Computed properties of BiRuLa2O6 (R3)

This crystal was derived from BiRuFe2O6 (R3; itself made from BiFeO3 by substitution) by replacing Fe by La.

The geometry is from PBE (Quantum ESPRESSO, 45 Ry cutoff) under symmetry constraints. Single-point runs followed with r2SCAN (VASP). Values from the machine-learned potential SevenNet-0 follow a separate relaxation.

Computing times, on virtual CPUs of a shared server
Method | k-points | One run
PBE (Quantum ESPRESSO) | 7×7×7 | 3.4 min on 16 CPUs
r2SCAN (VASP) | 7×7×7 | not given
HSE03 (VASP) | 4×4×4 | not given
SevenNet-0 | n/a | under 1 s on 1 CPU
One run is the wall time to compute the 10-atom cell from scratch, at fixed geometry with those k-points, plus any analysis of its bands, orbitals and charges, which differs between methods.

The density of states is a broadened average over interpolated bands, and can be 20% or more from the value at the Fermi level itself. The spins were started antiparallel, and another order may lie lower.

data_BiRuLa2O6
_symmetry_space_group_name_H-M 'R3'
_symmetry_Int_Tables_number 146
_cell_length_a 5.967
_cell_length_b 5.967
_cell_length_c 14.823
_cell_angle_alpha 90
_cell_angle_beta 90
_cell_angle_gamma 120
loop_
_atom_site_label
_atom_site_fract_x
_atom_site_fract_y
_atom_site_fract_z
O1 0.6374 0.0461 0.2285
O2 0.053 0.3322 0.0521
La1 0 0 0.7627
La2 0 0 0.2668
Ru1 0 0 0.9809
Bi1 0 0 0.494

At 0 K, SevenNet-0 finds no imaginary vibration in a supercell of 80 atoms.

Formation energy (eV/atom): PBE gives −2.092
Spin moment per atom (μB): PBE gives 0.10, r2SCAN gives 0.10
Volume per atom (Å³): PBE gives 15.24, SevenNet-0 gives 15.32
Bulk modulus (GPa): SevenNet-0 gives 89
Density of states at E_F (states/eV per atom): PBE gives 0.50, r2SCAN gives 0.43

It has no band gap in PBE, and the states at the Fermi level are mainly Ru d. PBEsol in the program VASP has no result, as it relaxes the crystal to another structure. Local-orbital PBEsol in the program SIESTA has no result, as it relaxes the crystal to another structure.